Relaxed structures: Ti2Co3Ni

In Ti2Co3Ni, one Ti atom in 8 was replaced by Mn, Zr or Ta. All runs used one cell of 24 atoms, in which the atoms and the lattice relaxed.

Ti2Co3Ni (R-3m), relaxed in r2SCAN+rVV10 (doubtful: the cells may be in different spin or electronic states, so their differences needn't come from the stated change):
{"group": "R-3m", "cell": {"a": 4.662, "c": 11.338}, "sites": [["Co", "9d", 0, 0.5, 0.5], ["Ni", "3a", 0, 0, 0], ["Ti", "6c", 0, 0, 0.3752]]}

Ti2Co3Ni (R-3m), relaxed in HSE06 (doubtful: the cells may be in different spin or electronic states, so their differences needn't come from the stated change):
{"group": "R-3m", "cell": {"a": 4.684, "c": 11.215}, "sites": [["Co", "9d", 0, 0.5, 0.5], ["Ni", "3a", 0, 0, 0], ["Ti", "6c", 0, 0, 0.3739]]}

Mn substituting for Ti in Ti2Co3Ni (R-3m), 1 in 8, spin-polarized, relaxed in r2SCAN (doubtful: the cells may be in different spin or electronic states, so their differences needn't come from the stated change):
{"group": "R3m", "cell": {"a": 9.307, "c": 11.904}, "sites": [["Co", "9b", 0.0832, 0.1665, 0.1652], ["Co", "9b", 0.1666, 0.0833, 0.8328], ["Co", "18c", 0.0826, 0.4155, 0.1675], ["Mn", "3a", 0, 0, 0.6219], ["Ni", "3a", 0, 0, 0.999], ["Ni", "9b", 0.0054, 0.5027, 0], ["Ti", "3a", 0, 0, 0.3872], ["Ti", "9b", 0.0073, 0.5036, 0.3766], ["Ti", "9b", 0.1672, 0.3344, 0.9543]]}

Mn substituting for Ti in Ti2Co3Ni (R-3m), 1 in 8, spin-polarized, relaxed in PBEsol:
{"group": "R3m", "cell": {"a": 9.283, "c": 11.386}, "sites": [["Co", "9b", 0.0829, 0.1659, 0.167], ["Co", "9b", 0.1664, 0.0832, 0.8341], ["Co", "18c", 0.0833, 0.4157, 0.1663], ["Mn", "3a", 0, 0, 0.624], ["Ni", "3a", 0, 0, 0.0006], ["Ni", "9b", 0.0004, 0.5002, 0.9997], ["Ti", "3a", 0, 0, 0.3841], ["Ti", "9b", 0.0006, 0.5003, 0.6237], ["Ti", "9b", 0.0106, 0.5053, 0.3734]]}

Mn substituting for Ti in Ti2Co3Ni (R-3m), 1 in 8, spin-polarized, relaxed in HSE06 (doubtful: the cells may be in different spin or electronic states, so their differences needn't come from the stated change):
{"group": "R3m", "cell": {"a": 9.333, "c": 12.432}, "sites": [["Co", "9b", 0.0832, 0.1663, 0.1663], ["Co", "9b", 0.1669, 0.0835, 0.8316], ["Co", "18c", 0.0001, 0.2499, 0.4999], ["Mn", "3a", 0, 0, 0.6171], ["Ni", "3a", 0, 0, 0.9987], ["Ni", "9b", 0.0037, 0.5019, 0.9995], ["Ti", "3a", 0, 0, 0.3886], ["Ti", "9b", 0.0019, 0.501, 0.6196], ["Ti", "9b", 0.0025, 0.5013, 0.3817]]}

Zr substituting for Ti in Ti2Co3Ni (R-3m), 1 in 8, spin-polarized, relaxed in r2SCAN (doubtful: the cells may be in different spin or electronic states, so their differences needn't come from the stated change):
{"group": "R3m", "cell": {"a": 9.366, "c": 12.009}, "sites": [["Co", "9b", 0.0833, 0.1666, 0.168], ["Co", "9b", 0.1673, 0.0836, 0.8361], ["Co", "18c", 0.0806, 0.4138, 0.1639], ["Ni", "3a", 0, 0, 0.0014], ["Ni", "9b", 0.1668, 0.3336, 0.3327], ["Ti", "3a", 0, 0, 0.376], ["Ti", "9b", 0.1676, 0.3353, 0.9541], ["Ti", "9b", 0.1719, 0.3438, 0.7144], ["Zr", "3a", 0, 0, 0.6236]]}

Zr substituting for Ti in Ti2Co3Ni (R-3m), 1 in 8, spin-polarized, relaxed in PBEsol:
{"group": "R3m", "cell": {"a": 9.359, "c": 11.42}, "sites": [["Co", "9b", 0.0834, 0.1669, 0.1676], ["Co", "9b", 0.1684, 0.0842, 0.8372], ["Co", "18c", 0.0805, 0.4134, 0.1641], ["Ni", "3a", 0, 0, 0.0013], ["Ni", "9b", 0.0002, 0.5001, 0.9997], ["Ti", "3a", 0, 0, 0.3705], ["Ti", "9b", 0.1671, 0.3342, 0.9573], ["Ti", "9b", 0.1711, 0.3422, 0.7111], ["Zr", "3a", 0, 0, 0.6249]]}

Ta substituting for Ti in Ti2Co3Ni (R-3m), 1 in 8, spin-polarized, relaxed in r2SCAN (doubtful: the cells may be in different spin or electronic states, so their differences needn't come from the stated change):
{"group": "R3m", "cell": {"a": 9.329, "c": 11.945}, "sites": [["Co", "9b", 0.0834, 0.1668, 0.1677], ["Co", "9b", 0.1664, 0.0832, 0.8341], ["Co", "18c", 0.0003, 0.2502, 0.4992], ["Ni", "3a", 0, 0, 0.0009], ["Ni", "9b", 0.1685, 0.3371, 0.3333], ["Ta", "3a", 0, 0, 0.621], ["Ti", "3a", 0, 0, 0.3776], ["Ti", "9b", 0.1671, 0.3342, 0.9538], ["Ti", "9b", 0.1683, 0.3367, 0.713]]}

Ta substituting for Ti in Ti2Co3Ni (R-3m), 1 in 8, spin-polarized, relaxed in PBEsol:
{"group": "R3m", "cell": {"a": 9.328, "c": 11.366}, "sites": [["Co", "9b", 0.0834, 0.1668, 0.1657], ["Co", "9b", 0.1668, 0.0834, 0.8322], ["Co", "18c", 0.0003, 0.2499, 0.5012], ["Ni", "3a", 0, 0, 0.9991], ["Ni", "9b", 0.0025, 0.5012, 0.0005], ["Ta", "3a", 0, 0, 0.6232], ["Ti", "3a", 0, 0, 0.3713], ["Ti", "9b", 0.001, 0.5005, 0.6244], ["Ti", "9b", 0.168, 0.3361, 0.7102]]}

Ta substituting for Ti in Ti2Co3Ni (R-3m), 1 in 8, spin-polarized, relaxed in r2SCAN+rVV10 (doubtful: the cells may be in different spin or electronic states, so their differences needn't come from the stated change):
{"group": "R3m", "cell": {"a": 9.304, "c": 11.89}, "sites": [["Co", "9b", 0.0834, 0.1668, 0.1676], ["Co", "9b", 0.1665, 0.0832, 0.834], ["Co", "18c", 0.0003, 0.2503, 0.4991], ["Ni", "3a", 0, 0, 0.0008], ["Ni", "9b", 0.1684, 0.3367, 0.3332], ["Ta", "3a", 0, 0, 0.6213], ["Ti", "3a", 0, 0, 0.3775], ["Ti", "9b", 0.1671, 0.3342, 0.9542], ["Ti", "9b", 0.1683, 0.3367, 0.7129]]}

Ta substituting for Ti in Ti2Co3Ni (R-3m), 1 in 8, spin-polarized, relaxed in HSE06 (doubtful: the cells may be in different spin or electronic states, so their differences needn't come from the stated change):
{"group": "R3m", "cell": {"a": 9.337, "c": 12.478}, "sites": [["Co", "9b", 0.0836, 0.1672, 0.168], ["Co", "9b", 0.1659, 0.0829, 0.8342], ["Co", "18c", 0.0006, 0.2502, 0.4986], ["Ni", "3a", 0, 0, 0.0017], ["Ni", "9b", 0.1707, 0.3414, 0.3328], ["Ta", "3a", 0, 0, 0.6191], ["Ti", "3a", 0, 0, 0.3801], ["Ti", "9b", 0.1678, 0.3356, 0.9521], ["Ti", "9b", 0.1685, 0.3369, 0.7153]]}
